Relaxed structures: CsRbPtH4

A uniaxial stress strained CsRbPtH4 along [100]. Positive strain is tensile. The atoms and the rest of the lattice relaxed, so that the only stress is the imposed one.

CsRbPtH4 (I-4m2), relaxed in r2SCAN+rVV10 (VASP):
{"group": "I-4m2", "cell": {"a": 6.025, "c": 8.459}, "sites": [["Cs", "2c", 0, 0.5, 0.25], ["H", "8g", 0.1938, 0.1938, 0], ["Pt", "2a", 0, 0, 0], ["Rb", "2d", 0, 0.5, 0.75]]}

CsRbPtH4 (I-4m2), relaxed in optB88-vdW (CP2K):
{"group": "I-4m2", "cell": {"a": 5.996, "c": 8.596}, "sites": [["Cs", "2c", 0, 0.5, 0.25], ["H", "8g", 0.1956, 0.1956, 0], ["Pt", "2a", 0, 0, 0], ["Rb", "2d", 0, 0.5, 0.75]]}

CsRbPtH4 (I-4m2), -1% uniaxial strain along [100], relaxed in HSE06 (our DFT code):
{"group": "Imm2", "cell": {"a": 6.138, "b": 6.23, "c": 8.459}, "sites": [["Cs", "2b", 0, 0.5, 0.2484], ["H", "8e", 0.19, 0.1874, 0.0002], ["Pt", "2a", 0, 0, 0.0002], ["Rb", "2b", 0, 0.5, 0.7506]]}

CsRbPtH4 (I-4m2), -1% uniaxial strain along [100], relaxed in PBEsol (our DFT code):
{"group": "Imm2", "cell": {"a": 5.988, "b": 6.078, "c": 8.393}, "sites": [["Cs", "2b", 0, 0.5, 0.2483], ["H", "8e", 0.195, 0.1923, 0.0001], ["Pt", "2a", 0, 0, 0.0001], ["Rb", "2b", 0, 0.5, 0.751]]}

CsRbPtH4 (I-4m2), -1% uniaxial strain along [100], relaxed in r2SCAN (our DFT code):
{"group": "Imm2", "cell": {"a": 6.061, "b": 6.154, "c": 8.497}, "sites": [["Cs", "2b", 0, 0.5, 0.2482], ["H", "8e", 0.1923, 0.1896, 0.0002], ["Pt", "2a", 0, 0, 0.0002], ["Rb", "2b", 0, 0.5, 0.751]]}

CsRbPtH4 (I-4m2), +1% uniaxial strain along [100], relaxed in HSE06 (our DFT code):
{"group": "Imm2", "cell": {"a": 6.173, "b": 6.262, "c": 8.427}, "sites": [["Cs", "2b", 0, 0.5, 0.2484], ["H", "8e", 0.1889, 0.1865, 0.0002], ["Pt", "2a", 0, 0, 0.0002], ["Rb", "2b", 0, 0.5, 0.7505]]}

CsRbPtH4 (I-4m2), +1% uniaxial strain along [100], relaxed in PBEsol (our DFT code):
{"group": "Imm2", "cell": {"a": 6.02, "b": 6.109, "c": 8.36}, "sites": [["Cs", "2b", 0, 0.5, 0.2483], ["H", "8e", 0.194, 0.1913, 0.0002], ["Pt", "2a", 0, 0, 0.0001], ["Rb", "2b", 0, 0.5, 0.7509]]}

CsRbPtH4 (I-4m2), +1% uniaxial strain along [100], relaxed in r2SCAN (our DFT code):
{"group": "Imm2", "cell": {"a": 6.095, "b": 6.184, "c": 8.463}, "sites": [["Cs", "2b", 0, 0.5, 0.2483], ["H", "8e", 0.1912, 0.1887, 0.0002], ["Pt", "2a", 0, 0, 0.0002], ["Rb", "2b", 0, 0.5, 0.7509]]}

CsRbPtH4 (I-4m2), +2% uniaxial strain along [100], relaxed in HSE06 (our DFT code):
{"group": "Imm2", "cell": {"a": 6.145, "b": 6.324, "c": 8.411}, "sites": [["Cs", "2b", 0, 0.5, 0.2469], ["H", "8e", 0.1896, 0.1848, 0.0004], ["Pt", "2a", 0, 0, 0.0004], ["Rb", "2b", 0, 0.5, 0.751]]}

CsRbPtH4 (I-4m2), +2% uniaxial strain along [100], relaxed in PBEsol (our DFT code):
{"group": "Imm2", "cell": {"a": 5.99, "b": 6.17, "c": 8.344}, "sites": [["Cs", "2b", 0, 0.5, 0.2467], ["H", "8e", 0.1948, 0.1896, 0.0003], ["Pt", "2a", 0, 0, 0.0003], ["Rb", "2b", 0, 0.5, 0.7517]]}

CsRbPtH4 (I-4m2), +2% uniaxial strain along [100], relaxed in r2SCAN (our DFT code):
{"group": "Imm2", "cell": {"a": 6.065, "b": 6.245, "c": 8.446}, "sites": [["Cs", "2b", 0, 0.5, 0.2466], ["H", "8e", 0.1921, 0.1869, 0.0003], ["Pt", "2a", 0, 0, 0.0003], ["Rb", "2b", 0, 0.5, 0.7518]]}

CsRbPtH4 (I-4m2), +2% uniaxial strain along [100], relaxed in r2SCAN+rVV10 (VASP):
{"group": "Imm2", "cell": {"a": 5.963, "b": 6.147, "c": 8.423}, "sites": [["Cs", "2b", 0, 0.5, 0.2461], ["H", "8e", 0.1958, 0.1901, 0.0003], ["Pt", "2a", 0, 0, 0.0003], ["Rb", "2b", 0, 0.5, 0.7525]]}

CsRbPtH4 (I-4m2), +2% uniaxial strain along [100], relaxed in optB88-vdW (CP2K):
{"group": "Imm2", "cell": {"a": 5.928, "b": 6.116, "c": 8.565}, "sites": [["Cs", "2b", 0, 0.5, 0.2461], ["H", "8e", 0.1979, 0.1918, 0.0003], ["Pt", "2a", 0, 0, 0.0003], ["Rb", "2b", 0, 0.5, 0.7523]]}

CsRbPtH4 (I-4m2), +2% uniaxial strain along [100], other dimensions held, relaxed in HSE06 (our DFT code):
{"group": "Imm2", "cell": {"a": 6.2, "b": 6.324, "c": 8.444}, "sites": [["Cs", "2b", 0, 0.5, 0.2479], ["H", "8e", 0.1881, 0.1848, 0.0003], ["Pt", "2a", 0, 0, 0.0003], ["Rb", "2b", 0, 0.5, 0.7505]]}

CsRbPtH4 (I-4m2), +2% uniaxial strain along [100], other dimensions held, relaxed in PBEsol (our DFT code):
{"group": "Imm2", "cell": {"a": 6.049, "b": 6.17, "c": 8.377}, "sites": [["Cs", "2b", 0, 0.5, 0.2479], ["H", "8e", 0.193, 0.1896, 0.0002], ["Pt", "2a", 0, 0, 0.0002], ["Rb", "2b", 0, 0.5, 0.751]]}

CsRbPtH4 (I-4m2), +2% uniaxial strain along [100], other dimensions held, relaxed in r2SCAN (our DFT code):
{"group": "Imm2", "cell": {"a": 6.123, "b": 6.245, "c": 8.484}, "sites": [["Cs", "2b", 0, 0.5, 0.2477], ["H", "8e", 0.1904, 0.1869, 0.0002], ["Pt", "2a", 0, 0, 0.0002], ["Rb", "2b", 0, 0.5, 0.751]]}

CsRbPtH4 (I-4m2), +2% uniaxial strain along [100], other dimensions held, relaxed in optB88-vdW (CP2K):
{"group": "Imm2", "cell": {"a": 5.996, "b": 6.116, "c": 8.596}, "sites": [["Cs", "2b", 0, 0.5, 0.2476], ["H", "8e", 0.1956, 0.1919, 0.0002], ["Pt", "2a", 0, 0, 0.0002], ["Rb", "2b", 0, 0.5, 0.7513]]}
